Computed properties of Ag5SnPbO6 (P312)

Ag5SnPbO6 was modelled from Ag5Pb2O6 (P-31m) by replacing 50% of the Pb by Sn in an ordered pattern.

We optimised the atoms and lattice with plane-wave PBE in our DFT code, keeping the symmetry. For comparison we relaxed it with the machine-learned potential MACE-MPA-0, r2SCAN (our DFT code) and PBEsol (VASP).

Computing times, on virtual CPUs of a shared Intel Xeon (Granite Rapids) server
Method | k-points | One run
PBE (our DFT code) | 6×6×5 | 1.8 min on 1 CPU
PBEsol (VASP) | 6×6×5 | not given
r2SCAN (our DFT code) | 6×6×5 | 69 s on 1 CPU
MACE-MPA-0 | n/a | under 1 s on 1 CPU
One run is the wall time to compute the 13-atom cell from scratch, at fixed geometry with those k-points, plus any analysis of its bands, orbitals and charges, which differs between methods.

The density of states is a broadened average over interpolated bands, and can be 20% or more from the value at the Fermi level itself.

Property | PBE | MACE-MPA-0 | r2SCAN | PBEsol
Formation energy (eV/atom) | −0.612 | −0.765 | n/a | n/a
Volume per atom (Å³) | 15.30 | 15.21 | 14.68 | 14.45
Bulk modulus (GPa) | 97 | 95 | 114 | n/a
Density of states within 0.4 eV of E_F (states/eV per atom) | 0.13 | n/a | 0.12 | 0.12
Shear modulus (GPa) | 20 | 25 | 20 | n/a
Debye temperature from elasticity (K) | 215 | 238 | 213 | n/a

It has no band gap in PBE.

At 0 K, PBE finds no imaginary vibration at the zone centre.

The crystal is trigonal (P312). Its primitive cell in fractional coordinates:
a, b, c = 5.96, 5.96, 6.467 Å; α, β, γ = 90°, 90°, 120°
O 0.6288 0.6081 0.3135
O 0.3919 0.3712 0.6865
O 0.9793 0.6081 0.6865
O 0.6288 0.0207 0.6865
O 0.9793 0.3712 0.3135
O 0.3919 0.0207 0.3135
Ag 0 0 0.2265
Ag 0.994 0.497 0
Ag 0.503 0.006 0
Ag 0 0 0.7735
Ag 0.503 0.497 0
Sn 0.6667 0.3333 0.5
Pb 0.3333 0.6667 0.5